Crystal record: Rh2SbSe8 (P-1)

This crystal was derived from Ir3Se8 (R-3) by replacing Ir by Rh, then replacing 33.3% of the Rh by Sb in an ordered pattern.

PBEsol: plane-wave DFT (VASP), gave the structure
PET-OMAD-S: machine-learned potential, relaxed for itself

Computing times, on virtual CPUs of a shared server
Method | k-points | One run
PBEsol (VASP) | 6×6×6 | not given
r2SCAN (GPAW) | 6×6×6 | 11 min on 8 CPUs
PET-OMAD-S | n/a | under 1 s on 1 CPU
One run is the wall time to compute the 11-atom cell from scratch, at fixed geometry with those k-points, plus any analysis of its bands, orbitals and charges, which differs between methods.

The density of states is a broadened average over interpolated bands, and can be 20% or more from the value at the Fermi level itself.

Property | Method and value
Formation energy (eV/atom) | PBEsol gives −0.281, PET-OMAD-S gives −0.277
Volume per atom (Å³) | PBEsol gives 21.04, PET-OMAD-S gives 21.02
Bulk modulus (GPa) | PET-OMAD-S gives 57
Density of states within 0.4 eV of E_F (states/eV per atom) | PBEsol gives 0.40
Shear modulus (GPa) | PET-OMAD-S gives 31
Debye temperature from elasticity (K) | PET-OMAD-S gives 255

It has no band gap in PBEsol, and the states at the Fermi level are mainly Se p and Rh d. Local-orbital PBE in the program CP2K disagrees on the volume per atom, giving 22.76 Å³.

At 0 K, local-orbital PBE in the program CP2K finds no imaginary vibration at the zone centre.

The crystal is triclinic (P-1). Its primitive cell in fractional coordinates:
a, b, c = 6.151, 6.213, 6.072 Å; α, β, γ = 90.98°, 90.79°, 93.97°
Se 0.3607 0.1153 0.9253
Se 0.0615 0.8735 0.3633
Se 0.8663 0.3894 0.1181
Se 0.3624 0.4126 0.3671
Se 0.6376 0.5874 0.6329
Se 0.1337 0.6106 0.8819
Se 0.9385 0.1265 0.6367
Se 0.6393 0.8847 0.0747
Sb 0.5 0 0.5
Rh 0 0.5 0.5
Rh 0.5 0.5 0